Computed properties of Cs3RbSc4S8 (R3m)

Cs3RbSc4S8 was built from CsScS2 (R3m) by replacing 25% of the Cs by Rb in an ordered pattern.

How was it computed?
Our DFT code relaxed the cell in HSE06, with our DFT code's soft PAW datasets, plane waves to 420 eV, Gaussian smearing of 0.02 eV. A copy was also relaxed with r2SCAN (our DFT code) and the machine-learned potential MACE-MPA-0.

Computing times, on virtual CPUs of a shared AMD EPYC server
Method | k-points | One run
HSE06 (our DFT code) | 4×4×4 | 2.6 min on 4 CPUs
HSE06 (VASP) | 2×2×2 | not given
r2SCAN (our DFT code) | 4×4×4 | 1.7 min on 1 CPU
r2SCAN+rVV10 (our DFT code) | 4×4×4 | 47 s on 1 CPU
HISS (our DFT code) | 3×3×3 | 98 s on 2 CPUs
MACE-MPA-0 | n/a | under 1 s on 1 CPU
One run is the wall time to compute the 16-atom cell from scratch, at fixed geometry with those k-points, plus any analysis of its bands, orbitals and charges, which differs between methods. Semilocal runs correct the energies, forces and stresses of HSE06 (VASP) for a coarse k-mesh, and a single run's time leaves them out.

The formation energy's elemental references include the S8 molecule.

Where are the atoms?
The crystal is trigonal (R3m). Its primitive cell in POSCAR format:
Cs3RbSc4S8
1.0
-3.8626 6.6903 0
-3.8626 -6.6903 0
3.8626 -2.2301 7.913
S Sc Rb Cs
8 4 1 3
Direct
0.8813 0.9406 0.3182
0.8818 0.4409 0.3227
0.3776 0.9406 0.3182
0.3776 0.4369 0.3182
0.9452 0.7246 0.6698
0.9452 0.2205 0.6698
0.4493 0.7246 0.6698
0.4455 0.2228 0.6683
0.1634 0.8323 0.4945
0.1634 0.3311 0.4945
0.6628 0.8314 0.4942
0.6622 0.3311 0.4945
0.0003 0.0001 0.0004
0.9992 0.4996 0.9999
0.5002 0.0006 0.9999
0.5002 0.4996 0.9999

What does the calculation predict?
Property | HSE06 | r2SCAN | MACE-MPA-0
Band gap (eV) | 2.77 | 2.12 | n/a
Formation energy (eV/atom) | −1.887 | −1.988 | −1.673
Volume per atom (Å³) | 25.56 | 25.64 | 26.03
Bulk modulus (GPa) | n/a | n/a | 46

In HSE06 the gap is direct in this ordered cell; the valence edge is mainly S p; the conduction edge is mainly Sc d.

What is known of its stability?
At 0 K, PBEsol in our DFT code finds no imaginary vibration at the zone centre. Its HSE06 energy of mixing from CsScS2 and RbScS2 in the R3m structure is +3 meV/atom.